Relaxed structures: HgBrI

In HgBrI, one Hg atom in 8 (next to 4 Br) was replaced by Cu or Ag. All runs used one cell of 24 atoms, in which the atoms and the lattice relaxed.

Cu substituting for Hg (next to 4 Br) in HgBrI (P-4m2), 1 in 8, spin-polarized, relaxed in PBE+D3(BJ) (VASP):
{"group": "I-4m2", "cell": {"a": 8.522, "c": 23.381}, "sites": [["Br", "8i", 0, 0.2296, 0.0622], ["Br", "8i", 0, 0.2527, 0.5673], ["Cu", "2a", 0, 0, 0], ["Hg", "2b", 0, 0, 0.5], ["Hg", "4f", 0, 0.5, 0.0059], ["Hg", "8h", 0.2488, 0.2512, 0.25], ["I", "8i", 0, 0.2486, 0.8284], ["I", "8i", 0, 0.2535, 0.3298]]}

Ag substituting for Hg (next to 4 Br) in HgBrI (P-4m2), 1 in 8, relaxed in PBE+D3(BJ) (VASP):
{"group": "I-4m2", "cell": {"a": 8.577, "c": 23.336}, "sites": [["Ag", "2a", 0, 0, 0], ["Br", "8i", 0, 0.2436, 0.0701], ["Br", "8i", 0, 0.2551, 0.5659], ["Hg", "2b", 0, 0, 0.5], ["Hg", "4f", 0, 0.5, 0.0086], ["Hg", "8h", 0.2495, 0.2505, 0.75], ["I", "8i", 0, 0.2499, 0.3285], ["I", "8i", 0, 0.2503, 0.8288]]}
